Computed properties of Ba2PbO2S2 (P21/m)

This crystal was derived from Ba2GeO2S2 (P21/m) by replacing Ge by Pb.

Method
We optimised the atoms and lattice with plane-wave r2SCAN in VASP, keeping the symmetry. We then ran G0W0@r2SCAN (VASP) on the result. For comparison we relaxed it with PBEsol (VASP).

Computing times, on virtual CPUs of a shared Intel Xeon server
Method | k-points | One run
r2SCAN (VASP) | 4×4×3 | not given
r2SCAN (GPAW) | 4×4×3 | 12 min on 8 CPUs
PBEsol (VASP) | 4×4×3 | not given
mBJ (VASP) | 4×4×3 | not given
HSE06 (VASP) | 2×2×2 | not given
DSH (VASP) | 2×2×2 | not given
G0W0@r2SCAN (VASP) | 3×2×2 | not given
evGW0@r2SCAN (VASP) | 2×2×1 | not given
One run is the wall time to compute the 14-atom cell from scratch, at fixed geometry with those k-points, plus any analysis of its bands, orbitals and charges, which differs between methods. One run of DSH (VASP) leaves out the run for its permittivity.

The G0W0@r2SCAN gap is rough, as its basis and k-mesh aren't fully converged. Spin-orbit coupling is left out of the properties listed below, though the crystal holds Pb. The formation energy's elemental references include the S8 molecule.

Structure
The crystal is monoclinic (P21/m). Its primitive cell in extended XYZ format, in Å:
14
Lattice="6.9359 0 0.2022 0 6.3365 0 -2.3462 0 7.5639" pbc="T T T"
O -1.437 0.079 5.858
O 6.027 6.257 1.908
O 6.027 3.247 1.908
O -1.437 3.089 5.858
S 3.257 4.752 3.546
S 1.333 1.584 4.22
S 1.976 4.752 6.679
S 2.613 1.584 1.087
Pb 4.579 4.752 1.533
Pb 0.011 1.584 6.233
Ba 1.079 4.752 0.373
Ba 3.511 1.584 7.393
Ba -0.087 4.752 4.149
Ba 4.677 1.584 3.617

Stability
At 0 K, the machine-learned potential MACE-MPA-0 finds no imaginary vibration in a supercell of 56 atoms.

Properties
Property | r2SCAN | G0W0@r2SCAN | PBEsol
Band gap (eV) | 1.57 | 2.52 | 1.04
Formation energy (eV/atom) | −1.822 | n/a | −1.647
Volume per atom (Å³) | 23.96 | n/a | 22.87
Harmonic-mean electron mass (m_e) | 0.468 | n/a | n/a

In r2SCAN the gap is indirect; the valence edge is mainly S p; the conduction edge is mainly S p and Pb s. The self-consistent evGW0@r2SCAN in the program VASP gives a band gap of 2.51 eV.